Relaxed structures: AlBN2

In AlBN2, every Al atom was replaced by Ga or In. Each began in the structure of AlBN2, and the atoms and the lattice relaxed within its symmetry.

AlBN2 (Pmm2), unstable to distortion according to a learned potential, relaxed in vdW-DF (SIESTA):
{"group": "Pmm2", "cell": {"a": 2.797, "b": 7.055, "c": 10.053}, "sites": [["Al", "1b", 0, 0.5, 0.5369], ["Al", "1c", 0.5, 0, 0.2274], ["Al", "1c", 0.5, 0, 0.7305], ["Al", "1d", 0.5, 0.5, 0.2559], ["B", "1a", 0, 0, 0.4771], ["B", "1a", 0, 0, 0.9774], ["B", "1b", 0, 0.5, 0.0055], ["B", "1d", 0.5, 0.5, 0.7898], ["N", "1a", 0, 0, 0.3334], ["N", "1a", 0, 0, 0.8341], ["N", "1b", 0, 0.5, 0.1495], ["N", "1b", 0, 0.5, 0.719], ["N", "1c", 0.5, 0, 0.0481], ["N", "1c", 0.5, 0, 0.5487], ["N", "1d", 0.5, 0.5, 0.4323], ["N", "1d", 0.5, 0.5, 0.9346]]}

GaBN2 (Pmm2), unstable to distortion according to a learned potential, relaxed in rev-vdW-DF2 (VASP):
{"group": "Pmm2", "cell": {"a": 2.789, "b": 6.782, "c": 10.128}, "sites": [["B", "1a", 0, 0, 0.4845], ["B", "1a", 0, 0, 0.9851], ["B", "1b", 0, 0.5, 0.9959], ["B", "1d", 0.5, 0.5, 0.785], ["Ga", "1b", 0, 0.5, 0.5346], ["Ga", "1c", 0.5, 0, 0.2327], ["Ga", "1c", 0.5, 0, 0.7353], ["Ga", "1d", 0.5, 0.5, 0.2475], ["N", "1a", 0, 0, 0.3443], ["N", "1a", 0, 0, 0.8451], ["N", "1b", 0, 0.5, 0.1362], ["N", "1b", 0, 0.5, 0.7177], ["N", "1c", 0.5, 0, 0.052], ["N", "1c", 0.5, 0, 0.5524], ["N", "1d", 0.5, 0.5, 0.4246], ["N", "1d", 0.5, 0.5, 0.9271]]}

GaBN2 (Pmm2), unstable to distortion according to a learned potential, relaxed in vdW-DF (SIESTA):
{"group": "Pmm2", "cell": {"a": 2.831, "b": 7.315, "c": 10.266}, "sites": [["B", "1a", 0, 0, 0.4815], ["B", "1a", 0, 0, 0.9819], ["B", "1b", 0, 0.5, 0.9987], ["B", "1d", 0.5, 0.5, 0.7884], ["Ga", "1b", 0, 0.5, 0.5378], ["Ga", "1c", 0.5, 0, 0.2303], ["Ga", "1c", 0.5, 0, 0.7325], ["Ga", "1d", 0.5, 0.5, 0.2495], ["N", "1a", 0, 0, 0.3414], ["N", "1a", 0, 0, 0.842], ["N", "1b", 0, 0.5, 0.1388], ["N", "1b", 0, 0.5, 0.7214], ["N", "1c", 0.5, 0, 0.0488], ["N", "1c", 0.5, 0, 0.5491], ["N", "1d", 0.5, 0.5, 0.4276], ["N", "1d", 0.5, 0.5, 0.9302]]}

InBN2 (Pmm2), unstable to distortion according to a learned potential, relaxed in r2SCAN+D3(BJ) (VASP):
{"group": "Pmm2", "cell": {"a": 2.861, "b": 6.84, "c": 10.999}, "sites": [["B", "1a", 0, 0, 0.4684], ["B", "1a", 0, 0, 0.9696], ["B", "1b", 0, 0.5, 0.0031], ["B", "1d", 0.5, 0.5, 0.8094], ["In", "1b", 0, 0.5, 0.5607], ["In", "1c", 0.5, 0, 0.2131], ["In", "1c", 0.5, 0, 0.7186], ["In", "1d", 0.5, 0.5, 0.2581], ["N", "1a", 0, 0, 0.3415], ["N", "1a", 0, 0, 0.843], ["N", "1b", 0, 0.5, 0.1305], ["N", "1b", 0, 0.5, 0.7477], ["N", "1c", 0.5, 0, 0.0299], ["N", "1c", 0.5, 0, 0.5317], ["N", "1d", 0.5, 0.5, 0.4358], ["N", "1d", 0.5, 0.5, 0.9388]]}

InBN2 (Pmm2), unstable to distortion according to a learned potential, relaxed in rev-vdW-DF2 (VASP):
{"group": "Pmm2", "cell": {"a": 2.869, "b": 6.858, "c": 11.064}, "sites": [["B", "1a", 0, 0, 0.4721], ["B", "1a", 0, 0, 0.9733], ["B", "1b", 0, 0.5, 0.9991], ["B", "1d", 0.5, 0.5, 0.806], ["In", "1b", 0, 0.5, 0.558], ["In", "1c", 0.5, 0, 0.2167], ["In", "1c", 0.5, 0, 0.7217], ["In", "1d", 0.5, 0.5, 0.2543], ["N", "1a", 0, 0, 0.3454], ["N", "1a", 0, 0, 0.8468], ["N", "1b", 0, 0.5, 0.1263], ["N", "1b", 0, 0.5, 0.7453], ["N", "1c", 0.5, 0, 0.0329], ["N", "1c", 0.5, 0, 0.5345], ["N", "1d", 0.5, 0.5, 0.4322], ["N", "1d", 0.5, 0.5, 0.9354]]}

GaBN2 (Pmm2), held on the lattice of AlBN2, relaxed in r2SCAN+D3(BJ) (VASP):
{"group": "Pmm2", "cell": {"a": 2.751, "b": 6.813, "c": 9.929}, "sites": [["B", "1a", 0, 0, 0.4865], ["B", "1a", 0, 0, 0.987], ["B", "1b", 0, 0.5, 0.9939], ["B", "1d", 0.5, 0.5, 0.7829], ["Ga", "1b", 0, 0.5, 0.5334], ["Ga", "1c", 0.5, 0, 0.2343], ["Ga", "1c", 0.5, 0, 0.7366], ["Ga", "1d", 0.5, 0.5, 0.246], ["N", "1a", 0, 0, 0.3457], ["N", "1a", 0, 0, 0.8463], ["N", "1b", 0, 0.5, 0.1349], ["N", "1b", 0, 0.5, 0.716], ["N", "1c", 0.5, 0, 0.0537], ["N", "1c", 0.5, 0, 0.5541], ["N", "1d", 0.5, 0.5, 0.4232], ["N", "1d", 0.5, 0.5, 0.9256]]}

GaBN2 (Pmm2), held on the lattice of AlBN2, relaxed in rev-vdW-DF2 (VASP):
{"group": "Pmm2", "cell": {"a": 2.766, "b": 6.781, "c": 9.988}, "sites": [["B", "1a", 0, 0, 0.487], ["B", "1a", 0, 0, 0.9875], ["B", "1b", 0, 0.5, 0.9934], ["B", "1d", 0.5, 0.5, 0.7825], ["Ga", "1b", 0, 0.5, 0.5331], ["Ga", "1c", 0.5, 0, 0.2346], ["Ga", "1c", 0.5, 0, 0.7369], ["Ga", "1d", 0.5, 0.5, 0.2456], ["N", "1a", 0, 0, 0.3462], ["N", "1a", 0, 0, 0.8469], ["N", "1b", 0, 0.5, 0.1343], ["N", "1b", 0, 0.5, 0.716], ["N", "1c", 0.5, 0, 0.0538], ["N", "1c", 0.5, 0, 0.5542], ["N", "1d", 0.5, 0.5, 0.4229], ["N", "1d", 0.5, 0.5, 0.9253]]}

GaBN2 (Pmm2), held on the lattice of AlBN2, relaxed in vdW-DF (SIESTA):
{"group": "Pmm2", "cell": {"a": 2.797, "b": 7.055, "c": 10.052}, "sites": [["B", "1a", 0, 0, 0.4848], ["B", "1a", 0, 0, 0.9852], ["B", "1b", 0, 0.5, 0.9954], ["B", "1d", 0.5, 0.5, 0.7851], ["Ga", "1b", 0, 0.5, 0.5357], ["Ga", "1c", 0.5, 0, 0.2325], ["Ga", "1c", 0.5, 0, 0.7346], ["Ga", "1d", 0.5, 0.5, 0.2473], ["N", "1a", 0, 0, 0.3437], ["N", "1a", 0, 0, 0.8443], ["N", "1b", 0, 0.5, 0.1365], ["N", "1b", 0, 0.5, 0.719], ["N", "1c", 0.5, 0, 0.051], ["N", "1c", 0.5, 0, 0.5515], ["N", "1d", 0.5, 0.5, 0.4255], ["N", "1d", 0.5, 0.5, 0.9279]]}
